Relaxed structures: Ga2STe2

Shear strain was applied to Ga2STe2 between [001] and [010]. The strain is the decrease of the right angle between them, in hundredths of a radian. Indices refer to the conventional cell of the ordered crystal (C2/m). Only the atoms relaxed in the strained cells.

Ga2STe2 (C2/m), +1.2% shear strain between [001] and [010], relaxed in r2SCAN+D3(BJ) (VASP):
{"group": "P-1", "cell": {"a": 4.059, "b": 7.832, "c": 10.26, "alpha": 99.56, "beta": 100.89, "gamma": 104.69}, "sites": [["Ga", "2i", 0.1444, 0.9207, 0.3646], ["Ga", "2i", 0.1446, 0.3132, 0.9726], ["S", "2i", 0.0593, 0.9655, 0.1564], ["Te", "2i", 0.2288, 0.5981, 0.8538], ["Te", "2i", 0.3923, 0.2446, 0.5427]]}

Ga2STe2 (C2/m), +1.2% shear strain between [001] and [010], relaxed in rev-vdW-DF2 (VASP):
{"group": "P-1", "cell": {"a": 4.079, "b": 7.825, "c": 10.317, "alpha": 99.82, "beta": 100.88, "gamma": 104.79}, "sites": [["Ga", "2i", 0.1439, 0.3119, 0.9724], ["Ga", "2i", 0.1455, 0.9234, 0.3637], ["S", "2i", 0.0621, 0.972, 0.1558], ["Te", "2i", 0.2274, 0.5973, 0.8517], ["Te", "2i", 0.396, 0.2488, 0.5464]]}

Ga2STe2 (C2/m), +2.4% shear strain between [001] and [010], relaxed in r2SCAN+D3(BJ) (VASP):
{"group": "P-1", "cell": {"a": 4.059, "b": 7.821, "c": 10.242, "alpha": 99.79, "beta": 100.39, "gamma": 104.39}, "sites": [["Ga", "2i", 0.1461, 0.3131, 0.9728], ["Ga", "2i", 0.1463, 0.9207, 0.3645], ["S", "2i", 0.058, 0.9655, 0.1564], ["Te", "2i", 0.2319, 0.5978, 0.8537], ["Te", "2i", 0.3908, 0.2445, 0.5426]]}

Ga2STe2 (C2/m), +2.4% shear strain between [001] and [010], relaxed in rev-vdW-DF2 (VASP):
{"group": "P-1", "cell": {"a": 4.079, "b": 7.814, "c": 10.299, "alpha": 100.05, "beta": 100.39, "gamma": 104.48}, "sites": [["Ga", "2i", 0.1461, 0.3118, 0.9724], ["Ga", "2i", 0.1475, 0.9233, 0.3637], ["S", "2i", 0.0594, 0.972, 0.1559], ["Te", "2i", 0.2299, 0.5973, 0.8517], ["Te", "2i", 0.3945, 0.2488, 0.5464]]}

Ga2STe2 (C2/m), +3.6% shear strain between [001] and [010], relaxed in r2SCAN+D3(BJ) (VASP):
{"group": "P-1", "cell": {"a": 4.059, "b": 7.81, "c": 10.224, "alpha": 100.01, "beta": 99.89, "gamma": 104.09}, "sites": [["Ga", "2i", 0.1482, 0.3131, 0.9726], ["Ga", "2i", 0.1484, 0.9204, 0.3646], ["S", "2i", 0.0557, 0.9654, 0.1566], ["Te", "2i", 0.2346, 0.598, 0.8538], ["Te", "2i", 0.3891, 0.2446, 0.5424]]}

Ga2STe2 (C2/m), +3.6% shear strain between [001] and [010], relaxed in rev-vdW-DF2 (VASP):
{"group": "P-1", "cell": {"a": 4.08, "b": 7.803, "c": 10.282, "alpha": 100.27, "beta": 99.89, "gamma": 104.18}, "sites": [["Ga", "2i", 0.1483, 0.3118, 0.9723], ["Ga", "2i", 0.1497, 0.9232, 0.3637], ["S", "2i", 0.0565, 0.972, 0.1561], ["Te", "2i", 0.2326, 0.5974, 0.8518], ["Te", "2i", 0.3926, 0.2488, 0.5462]]}
